Magnetic moments of ErTbNi2Al8 (Cmmm)

The starting structure is that of Mg4TbCu (Cmmm), with the Tb on one of its sites replaced by Er, Cu replaced by Ni, and Mg replaced by Al.

VASP relaxed the atoms and the lattice in PBE, with PBE PAW potentials (Al, Ni_pv, Tb_3, Er_3), a 520 eV cutoff, Gaussian smearing of 0.1 eV and 3×3×7 k-points along the computed cell's own vectors. The spins are collinear and spin–orbit coupling is left out, so no moment has an orbital part. An atom's moment is the part within a sphere round it, so the atoms' moments needn't add up to the cell's.

Computing times, on virtual CPUs of a shared Intel Xeon server
Method | k-points | Work | Runs | Total CPU time
PBE (VASP) | 3×3×7 | 1 cell of 24 atoms, relaxed | 5 | 2.7 h
A total includes any relaxation, mostly from another method's geometry, and further runs for band edges, spin states, other properties or references, whose cells and meshes can differ.

The 4f electrons of Tb are frozen in the core, as in Tb³⁺, so no computed moment includes theirs. By Hund's rules the free ion has 9 μB, from spin and orbit together, and a crystal's field can lower that. The 4f electrons of Er are frozen in the core, as in Er³⁺, so no computed moment includes theirs. By Hund's rules the free ion has 9 μB, from spin and orbit together, and a crystal's field can lower that. The PBE formation energy is against the pure elements, each relaxed by the same method, and has no fitted corrections. In a test on known compounds, such values lay typically 0.05 eV per atom from measured enthalpies, and over 0.18 in one case of ten. It doesn't show whether the crystal is stable against other compounds.

The crystal is orthorhombic, Cmmm (No. 65), with a = 11.566 Å, b = 17.786 Å, c = 4.054 Å. These and the sites are of the conventional cell, and the computed one has 24 atoms.

Element | Site | Position | Spin moment in PBE, without the 4f electrons of Tb and Er (μB)
Al | 8q | 0.1242, 0.2489, 1/2 | 0.00
Al | 4i | 0, 0.1710, 0 | 0.00
Al | 8q | 0.1171, 0.0831, 1/2 | 0.00
Al | 8p | 0.2378, 0.1709, 0 | 0.00
Al | 2c | 0, 1/2, 1/2 | 0.00
Al | 2a | 0, 0, 0 | 0.00
Ni | 8q | 0.3203, 0.1189, 1/2 | 0.00
Tb | 4g | 0.2846, 0, 0 | 0.00
Er | 4i | 0, 0.3580, 0 | 0.00

Property | Method and value
Net spin moment of the 24-atom cell, without the 4f electrons of Tb and Er | PBE gives 0.00 μB
Formation energy | PBE gives −0.377 eV/atom
Volume | PBE gives 17.37 Å³ per atom

In PBE the state given has no atom with a moment of 0.1 μB or more, and no gap or one of under 0.1 eV. Its spins started with sizes of 1.5 μB on Ni. The crystal was first relaxed from a start with parallel spins, and two other patterns of signs were then tried at that geometry. Both ended with much the same moments as the first. An order that wasn't tried may lie lower. The relaxation kept the symmetry of the atoms and their starting spins. Any distortions of under 0.02 Å were then averaged out.